Relaxed structures: BaO

In BaO, one O atom in 16 was replaced by H, P or As. All runs used one cell of 32 atoms, in which the atoms and the lattice relaxed.

H substituting for O in BaO (Fm-3m), 1 in 16, spin-polarized, relaxed in r2SCAN:
{"group": "Im-3m", "cell": {"a": 11.092}, "sites": [["Ba", "8c", 0.25, 0.25, 0.25], ["Ba", "12d", 0, 0.25, 0.5], ["Ba", "12e", 0, 0, 0.2594], ["H", "2a", 0, 0, 0], ["O", "6b", 0, 0, 0.5], ["O", "24h", 0, 0.2489, 0.2489]]}

H substituting for O in BaO (Fm-3m), 1 in 16, spin-polarized, relaxed in PBEsol (doubtful):
{"group": "Im-3m", "cell": {"a": 10.977}, "sites": [["Ba", "8c", 0.25, 0.25, 0.25], ["Ba", "12d", 0, 0.25, 0.5], ["Ba", "12e", 0, 0, 0.2589], ["H", "2a", 0, 0, 0], ["O", "6b", 0, 0, 0.5], ["O", "24h", 0, 0.2488, 0.2488]]}

H substituting for O in BaO (Fm-3m), 1 in 16, spin-polarized, relaxed in r2SCAN+D3(BJ):
{"group": "Im-3m", "cell": {"a": 11.049}, "sites": [["Ba", "8c", 0.25, 0.25, 0.25], ["Ba", "12d", 0, 0.25, 0.5], ["Ba", "12e", 0, 0, 0.259], ["H", "2a", 0, 0, 0], ["O", "6b", 0, 0, 0.5], ["O", "24h", 0, 0.2488, 0.2488]]}

P substituting for O in BaO (Fm-3m), 1 in 16, spin-polarized, relaxed in r2SCAN:
{"group": "Im-3m", "cell": {"a": 11.231}, "sites": [["Ba", "8c", 0.25, 0.25, 0.25], ["Ba", "12d", 0, 0.25, 0.5], ["Ba", "12e", 0, 0, 0.2684], ["O", "6b", 0, 0, 0.5], ["O", "24h", 0, 0.2546, 0.2546], ["P", "2a", 0, 0, 0]]}

P substituting for O in BaO (Fm-3m), 1 in 16, spin-polarized, relaxed in PBEsol:
{"group": "Im-3m", "cell": {"a": 11.113}, "sites": [["Ba", "8c", 0.25, 0.25, 0.25], ["Ba", "12d", 0, 0.25, 0.5], ["Ba", "12e", 0, 0, 0.268], ["O", "6b", 0, 0, 0.5], ["O", "24h", 0, 0.2545, 0.2545], ["P", "2a", 0, 0, 0]]}

P substituting for O in BaO (Fm-3m), 1 in 16, spin-polarized, relaxed in r2SCAN+D3(BJ):
{"group": "Im-3m", "cell": {"a": 11.187}, "sites": [["Ba", "8c", 0.25, 0.25, 0.25], ["Ba", "12d", 0, 0.25, 0.5], ["Ba", "12e", 0, 0, 0.2683], ["O", "6b", 0, 0, 0.5], ["O", "24h", 0, 0.2545, 0.2545], ["P", "2a", 0, 0, 0]]}

As substituting for O in BaO (Fm-3m), 1 in 16, spin-polarized, relaxed in r2SCAN:
{"group": "Im-3m", "cell": {"a": 11.254}, "sites": [["As", "2a", 0, 0, 0], ["Ba", "8c", 0.25, 0.25, 0.25], ["Ba", "12d", 0, 0.25, 0.5], ["Ba", "12e", 0, 0, 0.2708], ["O", "6b", 0, 0, 0.5], ["O", "24h", 0, 0.2552, 0.2552]]}

As substituting for O in BaO (Fm-3m), 1 in 16, spin-polarized, relaxed in PBEsol:
{"group": "Im-3m", "cell": {"a": 11.136}, "sites": [["As", "2a", 0, 0, 0], ["Ba", "8c", 0.25, 0.25, 0.25], ["Ba", "12d", 0, 0.25, 0.5], ["Ba", "12e", 0, 0, 0.2705], ["O", "6b", 0, 0, 0.5], ["O", "24h", 0, 0.2551, 0.2551]]}

As substituting for O in BaO (Fm-3m), 1 in 16, spin-polarized, relaxed in r2SCAN+D3(BJ):
{"group": "Im-3m", "cell": {"a": 11.209}, "sites": [["As", "2a", 0, 0, 0], ["Ba", "8c", 0.25, 0.25, 0.25], ["Ba", "12d", 0, 0.25, 0.5], ["Ba", "12e", 0, 0, 0.2707], ["O", "6b", 0, 0, 0.5], ["O", "24h", 0, 0.2551, 0.2551]]}
